Magnetic moments of Tb2FeZn8 (P4/mmm)

The starting structure is that of Tm2FeGa8 (P4/mmm), with Tm replaced by Tb, and Ga replaced by Zn.

VASP relaxed the atoms and the lattice in PBE, with PBE PAW potentials (Fe_pv, Zn, Tb_3), a 520 eV cutoff, Gaussian smearing of 0.1 eV and 6×6×3 k-points along the computed cell's own vectors. The spins are collinear and spin–orbit coupling is left out, so no moment has an orbital part. An atom's moment is the part within a sphere round it, so the atoms' moments needn't add up to the cell's. In a test, such moments on V to Ni lay typically 0.2 to 0.4 μB from measured ordered moments. In a test, a search of spin orders like the one below ended with antiparallel spins for three in four known antiferromagnets, and with parallel ones for seven in eight ferromagnets.

Computing times, on virtual CPUs of a shared server
Method | k-points | Work | Runs | Total CPU time
PBE (VASP) | 6×6×3 | 1 cell of 11 atoms, relaxed | 8 | 6.5 h
A total includes any relaxation, mostly from another method's geometry, and further runs for band edges, spin states, other properties or references, whose cells and meshes can differ.

A machine-learned potential finds that the relaxed structure, once disturbed, distorts and gains about 40 meV per atom or more. The 4f electrons of Tb are frozen in the core, as in Tb³⁺, so no computed moment includes theirs. By Hund's rules the free ion has 9 μB, from spin and orbit together, and a crystal's field can lower that. The PBE formation energy is against the pure elements, each relaxed by the same method, and has no fitted corrections. In a test on known compounds, such values lay typically 0.05 eV per atom from measured enthalpies, and over 0.18 in one case of ten. It doesn't show whether the crystal is stable against other compounds.

The crystal is tetragonal (P4/mmm). Its 11-atom cell in fractional coordinates:
a, b, c = 4.259, 4.259, 11.341 Å; α, β, γ = 90°, 90°, 90°
Fe 0.5 0.5 0
Zn 0 0.5 0.8845
Zn 0 0 0.3457
Zn 0 0.5 0.1155
Zn 0.5 0 0.8845
Zn 0.5 0 0.1155
Zn 0.5 0 0.5
Zn 0 0 0.6543
Zn 0 0.5 0.5
Tb 0.5 0.5 0.698
Tb 0.5 0.5 0.302

Spin moments in μB, without the 4f electrons of Tb, in the same order of atoms:
PBE: 2.11 −0.04 0.00 −0.04 −0.04 −0.04 0.00 0.00 0.00 −0.06 −0.06

Property | Method and value
Net spin moment of the 11-atom cell, without the 4f electrons of Tb | PBE gives 1.65 μB
Formation energy | PBE gives −0.117 eV/atom
Volume | PBE gives 18.70 Å³ per atom

In PBE the state given has parallel spins, and no gap or one of under 0.1 eV. Its spins started with sizes of 3 μB on Fe. The crystal was first relaxed from a start with parallel spins, and two other patterns of signs were then tried at that geometry. The first state is the one given. The nearest other had antiparallel spins that cancel, and lay 18 meV per atom of Fe above it. An order that wasn't tried may lie lower. The relaxation kept the symmetry of the atoms and their starting spins. Any distortions of under 0.02 Å were then averaged out.